Relaxed structures: Zr2C

In Zr2C, a fraction x of the Zr atoms was replaced by Ta. Every composition used one cell of 12 atoms with 8 of these sites, and the atoms and the lattice relaxed.

Zr7TaC4 (P3m1), relaxed in PBEsol:
{"group": "P3m1", "cell": {"a": 6.522, "c": 5.32}, "sites": [["C", "1c", "2/3", "1/3", 0.004], ["C", "3d", 0.1708, 0.3416, 0.9932], ["Ta", "1b", "1/3", "2/3", 0.781], ["Zr", "1a", 0, 0, 0.2263], ["Zr", "3d", 0.0013, 0.5007, 0.2448], ["Zr", "3d", 0.3361, 0.1681, 0.7582]]}

Zr7TaC4 (P3m1), relaxed in HSE06:
{"group": "P3m1", "cell": {"a": 6.581, "c": 5.361}, "sites": [["C", "1b", "1/3", "2/3", 0.9966], ["C", "3d", 0.3243, 0.1622, 0.0063], ["Ta", "1a", 0, 0, 0.2152], ["Zr", "1c", "2/3", "1/3", 0.7778], ["Zr", "3d", 0.0022, 0.5011, 0.2375], ["Zr", "3d", 0.1662, 0.3324, 0.7597]]}

Zr7TaC4 (P3m1), relaxed in HSEsol:
{"group": "P3m1", "cell": {"a": 6.538, "c": 5.327}, "sites": [["C", "1c", "2/3", "1/3", 0.0036], ["C", "3d", 0.171, 0.3421, 0.9937], ["Ta", "1b", "1/3", "2/3", 0.7841], ["Zr", "1a", 0, 0, 0.223], ["Zr", "3d", 0.0011, 0.5005, 0.2412], ["Zr", "3d", 0.3357, 0.1679, 0.7616]]}

ZrTaC (P2/m), relaxed in r2SCAN:
{"group": "P2/m", "cell": {"a": 5.198, "b": 3.225, "c": 5.538, "beta": 91.35}, "sites": [["C", "1a", 0, 0, 0], ["C", "1f", 0, 0.5, 0.5], ["Ta", "2n", 0.218, 0.5, 0.1757], ["Zr", "2m", 0.2692, 0, 0.674]]}

ZrTaC (P2/m), relaxed in PBEsol:
{"group": "P2/m", "cell": {"a": 5.155, "b": 3.196, "c": 5.491, "beta": 91.25}, "sites": [["C", "1a", 0, 0, 0], ["C", "1f", 0, 0.5, 0.5], ["Ta", "2n", 0.2222, 0.5, 0.174], ["Zr", "2m", 0.2671, 0, 0.6736]]}

ZrTaC (P2/m), relaxed in HSE06:
{"group": "P2/m", "cell": {"a": 5.197, "b": 3.218, "c": 5.529, "beta": 91.27}, "sites": [["C", "1a", 0, 0, 0], ["C", "1f", 0, 0.5, 0.5], ["Ta", "2n", 0.2154, 0.5, 0.176], ["Zr", "2m", 0.2682, 0, 0.673]]}

ZrTaC (P2/m), relaxed in HSEsol:
{"group": "P2/m", "cell": {"a": 5.167, "b": 3.199, "c": 5.492, "beta": 91.48}, "sites": [["C", "1a", 0, 0, 0], ["C", "1f", 0, 0.5, 0.5], ["Ta", "2n", 0.2164, 0.5, 0.1764], ["Zr", "2m", 0.2682, 0, 0.6739]]}

ZrTa7C4 (P3m1), relaxed in PBEsol:
{"group": "P3m1", "cell": {"a": 6.23, "c": 4.972}, "sites": [["C", "1a", 0, 0, 0.0025], ["C", "3d", 0.503, 0.006, 0.9959], ["Ta", "1c", "2/3", "1/3", 0.7375], ["Ta", "3d", 0.1657, 0.3314, 0.7527], ["Ta", "3d", 0.3341, 0.167, 0.2502], ["Zr", "1b", "1/3", "2/3", 0.2635]]}

ZrTa7C4 (P3m1), relaxed in HSE06:
{"group": "P3m1", "cell": {"a": 6.251, "c": 4.991}, "sites": [["C", "1a", 0, 0, 0.0023], ["C", "3d", 0.5031, 0.0062, 0.996], ["Ta", "1c", "2/3", "1/3", 0.7378], ["Ta", "3d", 0.1658, 0.3316, 0.753], ["Ta", "3d", 0.334, 0.167, 0.25], ["Zr", "1b", "1/3", "2/3", 0.2626]]}

ZrTa7C4 (P3m1), relaxed in HSEsol:
{"group": "P3m1", "cell": {"a": 6.217, "c": 4.965}, "sites": [["C", "1a", 0, 0, 0.0023], ["C", "3d", 0.5031, 0.0061, 0.996], ["Ta", "1c", "2/3", "1/3", 0.7376], ["Ta", "3d", 0.1658, 0.3316, 0.753], ["Ta", "3d", 0.334, 0.167, 0.2501], ["Zr", "1b", "1/3", "2/3", 0.2629]]}
